Ga2AlAsTe3 (Cm)

The starting structure is a calculated one, made by putting other elements into a structure from the Materials Project or the Crystallography Open Database and relaxing it with the learned potential PET-OMat.

How was it computed?
r2SCAN: meta-GGA DFT (VASP), gave the structure
HSE06: hybrid DFT (VASP), at the r2SCAN geometry
PBEsol: plane-wave DFT (GPAW), relaxed for itself

Computing times, on virtual CPUs of a shared AMD EPYC server
Method | k-points | One run
r2SCAN (VASP) | 6×6×4 | not given
r2SCAN (GPAW) | 6×6×4 | 2.6 min on 6 CPUs
PBEsol (GPAW) | 6×6×4 | 2.3 min on 2 CPUs
rSCAN (GPAW) | 6×6×4 | 7.6 min on 2 CPUs
MGGAC (VASP) | 6×6×4 | not given
LC-ωPBE (VASP) | 4×4×2 | not given
HSE06 (VASP) | 4×4×2 | not given
One run is the wall time to compute the 7-atom cell from scratch, at fixed geometry with those k-points, plus any analysis of its bands, orbitals and charges, which differs between methods.

Spin-orbit coupling is left out of the properties listed below, though the crystal holds Te.

Where are the atoms?
Monoclinic, Cm (No. 8), with a = 13.764 Å, b = 4.127 Å, c = 7.215 Å, β = 98.9°
Al 2a (0.4997, 0, 0.533)
Ga 2a (0.9997, 0, 0.999), 2a (0.2526, 0, 0.759)
As 2a (0.0687, 0, 0.703)
Te 2a (0.3127, 0, 0.443), 2a (0.5755, 0, 0.208), 2a (0.8077, 0, 0.987)

Al has 2 As at 2.51 and 2 Te at 2.55 to 2.71 Å; Ga has 1 As at 2.47 to 2.50 and 3 Te at 2.54 to 2.67 Å.

What is known of its stability?
At 0 K, PBEsol finds no imaginary vibration at the zone centre.

What does the calculation predict?
Property | Method and value
Band gap (eV) | r2SCAN gives 0.38, HSE06 gives 0.77, PBEsol gives 0.16
Formation energy (eV/atom) | r2SCAN gives −0.444, PBEsol gives −0.306
Volume per atom (Å³) | r2SCAN gives 28.93, PBEsol gives 28.10
Bulk modulus (GPa) | r2SCAN gives 40, PBEsol gives 41
Harmonic-mean electron mass (m_e) | r2SCAN gives 0.133
Shear modulus (GPa) | r2SCAN gives 26, PBEsol gives 24

In r2SCAN the gap is direct; the valence edge is mainly Te p. LC-ωPBE typically makes a semiconductor's gap 4.5 eV too wide. The hybrid LC-ωPBE in the program VASP disagrees on the band gap, giving 5.48 eV.